Relaxed structures: CaTiO3

One point defect at a time was put into CaTiO3: O vacancy; Ca-on-Ti antisite; O interstitial. The perfect cell has 40 atoms. Its lattice was held, and the atoms relaxed.

CaTiO3 (R-3), relaxed in HSE06:
{"group": "R-3", "cell": {"a": 5.268, "c": 15.048}, "sites": [["Ca", "6c", 0, 0, 0.1369], ["O", "18f", 0.0095, 0.3983, 0.9259], ["Ti", "6c", 0, 0, 0.3497]]}

A neutral O vacancy in CaTiO3 (R-3), 40-atom cell, relaxed in HSE06:
39
Lattice="5.2683 3.0416 -5.0159 0 -6.0833 -5.0159 -5.2683 3.0416 -5.0159" pbc="T T T"
Ca -0.02 -0.021 -13.026
O 1.071 -1.186 -11.212
O -1.542 -0.287 -11.173
O 0.513 1.465 -11.121
Ti -2.631 -1.522 -10.27
Ti 2.668 -1.518 -10.279
Ti -0.023 3.049 -10.29
Ti 0.022 -0.044 -9.845
O -3.206 -2.99 -8.924
O 2.067 -3.016 -8.918
O 4.198 -1.27 -8.922
O -1.111 -1.2 -8.881
O -3.641 -0.267 -8.908
O 1.625 -0.311 -8.911
O 1.55 3.299 -8.894
O -1.028 4.165 -8.885
Ca -0.024 -3.013 -7.971
Ca -2.588 1.534 -7.974
Ca 2.617 1.512 -7.974
Ca -2.679 -1.521 -7.065
Ca 2.638 -1.541 -7.07
Ca 0.043 3.089 -7.028
O 1.009 -4.261 -6.128
O -1.546 -3.282 -6.134
O 0.567 -1.562 -6.122
O -1.635 0.294 -6.143
O 3.609 0.287 -6.131
O -4.144 1.285 -6.14
O 1.065 1.279 -6.123
O -2.035 3.009 -6.118
O 3.22 2.991 -6.114
Ti -0.017 0.001 -5.259
Ti 0.009 -3.025 -4.771
Ti -2.654 1.514 -4.776
Ti 2.611 1.5 -4.765
O -0.586 -1.47 -3.909
O 1.551 0.229 -3.9
O -0.997 1.231 -3.91
Ca 0.011 0.002 -2.075

A neutral O vacancy in CaTiO3 (R-3), 40-atom cell, relaxed in PBEsol:
39
Lattice="5.2657 3.0402 -4.969 0 -6.0804 -4.969 -5.2657 3.0402 -4.969" pbc="T T T"
Ca -0.021 -0.026 -12.916
O 1.064 -1.174 -11.115
O -1.532 -0.289 -11.087
O 0.501 1.461 -11.024
Ti -2.631 -1.524 -10.182
Ti 2.677 -1.519 -10.185
Ti -0.021 3.064 -10.208
Ti 0.034 -0.071 -9.758
O -3.198 -2.979 -8.821
O 2.066 -3.011 -8.816
O 4.192 -1.272 -8.824
O -1.112 -1.192 -8.78
O -3.633 -0.267 -8.808
O 1.626 -0.318 -8.807
O 1.541 3.309 -8.778
O -1.027 4.147 -8.788
Ca -0.028 -3.012 -7.899
Ca -2.578 1.538 -7.907
Ca 2.608 1.514 -7.904
Ca -2.685 -1.517 -6.992
Ca 2.64 -1.544 -6.995
Ca 0.044 3.088 -6.953
O 1.005 -4.253 -6.088
O -1.54 -3.275 -6.092
O 0.566 -1.566 -6.081
O -1.64 0.299 -6.101
O 3.602 0.291 -6.091
O -4.133 1.283 -6.1
O 1.069 1.278 -6.084
O -2.037 3.004 -6.077
O 3.217 2.985 -6.072
Ti -0.017 0.001 -5.219
Ti 0.01 -3.019 -4.717
Ti -2.654 1.51 -4.723
Ti 2.607 1.499 -4.712
O -0.588 -1.464 -3.856
O -0.99 1.226 -3.86
O 1.542 0.223 -3.848
Ca 0.012 0.003 -2.055

A neutral O vacancy in CaTiO3 (R-3), 40-atom cell, relaxed in r2SCAN:
39
Lattice="5.2846 3.0511 -5.0029 0 -6.1021 -5.0029 -5.2846 3.0511 -5.0029" pbc="T T T"
Ca -0.021 -0.022 -12.996
O 1.072 -1.186 -11.189
O -1.544 -0.289 -11.156
O 0.507 1.468 -11.1
Ti -2.638 -1.529 -10.254
Ti 2.682 -1.523 -10.26
Ti -0.025 3.065 -10.276
Ti 0.029 -0.057 -9.818
O -3.215 -2.996 -8.889
O 2.07 -3.024 -8.884
O 4.21 -1.275 -8.89
O -3.649 -0.265 -8.874
O 1.632 -0.311 -8.876
O 1.553 3.311 -8.852
O -1.031 4.174 -8.853
O -1.114 -1.202 -8.848
Ca -2.592 1.541 -7.951
Ca -0.028 -3.023 -7.949
Ca 2.626 1.517 -7.95
Ca 2.646 -1.549 -7.053
Ca -2.692 -1.525 -7.046
Ca 0.045 3.101 -7.009
O 1.011 -4.272 -6.123
O -1.549 -3.287 -6.128
O 0.569 -1.568 -6.116
O -1.643 0.295 -6.137
O 3.613 0.286 -6.125
O -4.152 1.291 -6.132
O 1.068 1.285 -6.118
O -2.04 3.018 -6.112
O 3.232 2.999 -6.107
Ti -0.018 0.001 -5.255
Ti -2.665 1.515 -4.752
Ti 0.01 -3.031 -4.749
Ti 2.617 1.505 -4.743
O -0.588 -1.473 -3.887
O 1.554 0.226 -3.88
O -0.997 1.232 -3.891
Ca 0.014 0.003 -2.071

A neutral Ca-on-Ti antisite in CaTiO3 (R-3), 40-atom cell, spin-polarized, relaxed in HSE06:
40
Lattice="5.2683 3.0416 -5.0159 0 -6.0833 -5.0159 -5.2683 3.0416 -5.0159" pbc="T T T"
Ca 0.093 0.013 -12.973
O 0.996 -1.183 -11.139
O -1.504 -0.285 -11.098
O 0.521 1.503 -11.123
Ti -0.019 3.111 -10.295
Ti -2.573 -1.559 -10.176
Ti 2.553 -1.48 -10.221
Ti -0.043 0.068 -9.768
O 1.501 3.282 -8.957
O -3.191 -2.974 -8.934
O 2.088 -2.939 -8.904
O 4.2 -1.39 -8.918
O -1.072 -1.267 -8.87
O -3.643 -0.395 -8.864
O 1.624 -0.276 -8.885
O -0.619 1.556 -8.864
O -0.925 4.354 -8.919
Ca -0.005 -3.08 -8.078
Ca -2.74 1.49 -7.968
Ca 2.654 1.554 -8.042
Ca 2.774 -1.589 -7.098
Ca -0.073 3.148 -7.146
Ca -2.662 -1.568 -7.043
O 1.035 -4.205 -6.177
O 0.767 -2.017 -6.189
O -1.933 0.336 -6.192
O 1.315 1.694 -6.172
O 3.11 2.985 -6.183
O -1.579 -3.326 -6.073
O -4.363 1.372 -6.142
O -2.084 3.018 -6.123
O 3.545 0.259 -6.05
Ca 0.043 -0.022 -5.365
Ti -2.636 1.463 -4.821
Ti -0.018 -3.122 -4.693
Ti 2.68 1.536 -4.683
O -0.514 -1.623 -3.831
O 1.645 0.375 -3.788
O -1.129 1.226 -3.834
Ca -0.05 0.071 -2.113

A neutral Ca-on-Ti antisite in CaTiO3 (R-3), 40-atom cell, spin-polarized, relaxed in PBEsol:
40
Lattice="5.2657 3.0402 -4.969 0 -6.0804 -4.969 -5.2657 3.0402 -4.969" pbc="T T T"
Ca 0.076 0.02 -12.87
O 1.004 -1.165 -11.055
O -1.498 -0.3 -11.024
O 0.51 1.496 -11.041
Ti -0.03 3.101 -10.204
Ti -2.574 -1.568 -10.104
Ti 2.57 -1.475 -10.132
Ti -0.038 0.06 -9.671
O -3.187 -2.98 -8.837
O 2.096 -2.93 -8.803
O 4.189 -1.364 -8.826
O -1.07 -1.272 -8.774
O -3.636 -0.399 -8.771
O 1.627 -0.273 -8.786
O -0.623 1.564 -8.776
O 1.494 3.272 -8.85
O -0.927 4.345 -8.83
Ca 0.006 -3.077 -7.989
Ca -2.736 1.489 -7.9
Ca 2.651 1.548 -7.949
Ca -0.063 3.147 -7.064
Ca -2.662 -1.581 -6.975
Ca 2.757 -1.585 -7.012
O 1.055 -4.238 -6.129
O -1.547 -3.337 -6.058
O 0.748 -1.967 -6.127
O -1.94 0.318 -6.141
O -4.35 1.366 -6.094
O 1.296 1.675 -6.104
O -2.091 2.993 -6.094
O 3.122 3.01 -6.137
O 3.539 0.274 -6.02
Ca 0.039 -0.011 -5.321
Ti -2.649 1.447 -4.772
Ti 0.001 -3.098 -4.661
Ti 2.661 1.537 -4.638
O -0.508 -1.599 -3.776
O -1.121 1.224 -3.785
O 1.629 0.374 -3.728
Ca -0.048 0.069 -2.073

A neutral Ca-on-Ti antisite in CaTiO3 (R-3), 40-atom cell, spin-polarized, relaxed in r2SCAN:
40
Lattice="5.2846 3.0511 -5.0029 0 -6.1021 -5.0029 -5.2846 3.0511 -5.0029" pbc="T T T"
Ca 0.088 0.013 -12.944
O 1.006 -1.181 -11.122
O -1.504 -0.296 -11.084
O 0.514 1.507 -11.105
Ti -0.027 3.12 -10.276
Ti -2.58 -1.571 -10.164
Ti 2.572 -1.482 -10.204
Ti -0.041 0.065 -9.732
O -3.2 -2.987 -8.906
O 2.096 -2.944 -8.872
O 4.214 -1.388 -8.893
O 1.633 -0.273 -8.852
O 1.5 3.29 -8.92
O -0.933 4.367 -8.893
O -1.072 -1.274 -8.836
O -3.652 -0.399 -8.834
O -0.627 1.564 -8.833
Ca -0.003 -3.092 -8.049
Ca 2.663 1.56 -8.01
Ca -2.751 1.495 -7.949
Ca 2.782 -1.593 -7.074
Ca -0.072 3.16 -7.122
Ca -2.675 -1.581 -7.025
O 1.051 -4.23 -6.173
O 0.77 -2.002 -6.168
O -1.946 0.324 -6.179
O 3.131 3.009 -6.175
O -1.567 -3.338 -6.079
O 3.551 0.268 -6.05
O -4.375 1.374 -6.134
O 1.303 1.693 -6.15
O -2.096 3.016 -6.125
Ca 0.041 -0.018 -5.361
Ti -2.65 1.458 -4.801
Ti -0.008 -3.122 -4.678
Ti 2.677 1.544 -4.665
O -0.512 -1.616 -3.809
O 1.64 0.375 -3.765
O -1.128 1.226 -3.817
Ca -0.048 0.072 -2.101

A neutral O interstitial in CaTiO3 (R-3), 40-atom cell, relaxed in HSE06:
41
Lattice="5.2683 3.0416 -5.0159 0 -6.0833 -5.0159 -5.2683 3.0416 -5.0159" pbc="T T T"
Ca -0.048 -0.092 -12.94
O 0.956 -1.276 -11.105
O -1.607 -0.275 -11.12
O 0.501 1.425 -11.1
Ti -2.694 -1.527 -10.268
Ti 2.595 -1.525 -10.234
Ti -0.034 2.975 -10.19
Ti -0.038 -0.049 -9.744
O -3.287 -3.007 -8.947
O 2.063 -2.995 -8.886
O -1.12 -1.303 -8.891
O 4.194 -1.307 -8.857
O -3.651 -0.319 -8.883
O 1.608 -0.304 -8.886
O -0.623 1.518 -8.873
O 1.432 3.295 -8.866
O -1.086 4.208 -8.856
Ca -2.702 1.521 -8.005
Ca 2.638 1.581 -7.998
Ca 0.016 -3.002 -7.839
Ca -2.713 -1.535 -7.063
Ca 2.684 -1.476 -7.061
Ca -0.077 2.963 -6.978
O 1.136 1.183 -6.214
O -2.263 3.009 -6.225
O 0.918 -4.264 -6.075
O 0.63 -1.585 -6.115
O 3.656 0.325 -6.108
O -4.181 1.181 -6.096
O 3.194 2.997 -6.075
O -1.618 -3.23 -6.011
O -1.669 0.182 -6.027
Ti 0.057 -0.06 -5.304
Ti -2.724 1.531 -4.802
Ti 2.609 1.53 -4.768
Ti -0.041 -3.077 -4.7
O -0.742 1.791 -4.467
O -0.523 -1.479 -3.871
O 1.461 0.283 -3.895
O -1.379 1.135 -3.356
Ca 0.044 -0.072 -1.931

A neutral O interstitial in CaTiO3 (R-3), 40-atom cell, relaxed in PBEsol:
41
Lattice="5.2657 3.0402 -4.969 0 -6.0804 -4.969 -5.2657 3.0402 -4.969" pbc="T T T"
Ca -0.055 -0.109 -12.819
O 0.944 -1.28 -11.014
O -1.606 -0.265 -11.027
O 0.495 1.413 -11.004
Ti -2.691 -1.523 -10.179
Ti 2.595 -1.527 -10.155
Ti -0.035 2.969 -10.089
Ti -0.035 -0.051 -9.641
O -3.278 -3.004 -8.842
O 2.07 -2.988 -8.796
O -1.129 -1.304 -8.792
O 4.188 -1.321 -8.767
O -3.646 -0.326 -8.782
O 1.615 -0.311 -8.789
O -0.611 1.518 -8.758
O 1.434 3.308 -8.753
O -1.092 4.183 -8.752
Ca -2.706 1.528 -7.953
Ca 2.634 1.576 -7.931
Ca 0.022 -2.996 -7.764
Ca -2.719 -1.532 -6.994
Ca 2.673 -1.465 -6.988
Ca -0.077 2.937 -6.888
O 1.159 1.156 -6.165
O -2.289 3.011 -6.201
O 3.661 0.331 -6.066
O -4.173 1.165 -6.06
O 3.19 2.994 -6.057
O 0.914 -4.25 -6.031
O -1.612 -3.231 -5.979
O 0.621 -1.576 -6.048
O -1.68 0.186 -5.978
Ti 0.029 -0.053 -5.213
Ti -2.73 1.534 -4.767
Ti 2.595 1.524 -4.724
Ti -0.039 -3.08 -4.645
O -0.737 1.872 -4.492
O -0.515 -1.488 -3.797
O 1.436 0.31 -3.815
O -1.3 1.11 -3.39
Ca 0.056 -0.073 -1.889

A neutral O interstitial in CaTiO3 (R-3), 40-atom cell, relaxed in r2SCAN:
41
Lattice="5.2846 3.0511 -5.0029 0 -6.1021 -5.0029 -5.2846 3.0511 -5.0029" pbc="T T T"
Ca -0.052 -0.101 -12.902
O 0.953 -1.285 -11.083
O -1.616 -0.268 -11.098
O 0.502 1.423 -11.075
Ti -2.704 -1.528 -10.252
Ti 2.604 -1.531 -10.222
Ti -0.034 2.981 -10.164
Ti -0.036 -0.05 -9.705
O -3.296 -3.016 -8.913
O 2.07 -3.003 -8.858
O -1.126 -1.31 -8.858
O 1.618 -0.305 -8.854
O 4.207 -1.319 -8.829
O -3.661 -0.322 -8.85
O -0.619 1.522 -8.83
O 1.439 3.313 -8.823
O -1.093 4.211 -8.819
Ca -2.712 1.527 -7.994
Ca 2.648 1.586 -7.979
Ca 0.014 -3.015 -7.816
Ca -2.725 -1.539 -7.047
Ca 2.685 -1.475 -7.043
Ca -0.081 2.959 -6.944
O 1.152 1.173 -6.207
O -2.288 3.023 -6.231
O 0.916 -4.273 -6.066
O 0.628 -1.586 -6.097
O 3.672 0.327 -6.101
O -4.19 1.173 -6.092
O 3.207 3.007 -6.08
O -1.624 -3.238 -6.008
O -1.68 0.183 -6.019
Ti 0.045 -0.056 -5.277
Ti -2.736 1.538 -4.789
Ti -0.04 -3.089 -4.677
Ti 2.611 1.532 -4.749
O -0.738 1.842 -4.499
O 1.454 0.296 -3.863
O -0.52 -1.488 -3.839
O -1.342 1.132 -3.372
Ca 0.055 -0.076 -1.918
